Relaxed structures: Fe

In pure Fe, one Fe atom in 27 was replaced by Cr, Mn or Cu. All runs used one cell of 27 atoms, in which the atoms and the lattice relaxed.

Cu substituting for Fe in Fe (Fm-3m), 1 in 27, spin-polarized, relaxed in PBEsol (doubtful):
{"group": "Fm-3m", "cell": {"a": 10.301}, "sites": [["Cu", "4a", 0, 0, 0], ["Fe", "24e", 0, 0, 0.3314], ["Fe", "32f", 0.167, 0.167, 0.333], ["Fe", "48h", 0, 0.1698, 0.1698]]}
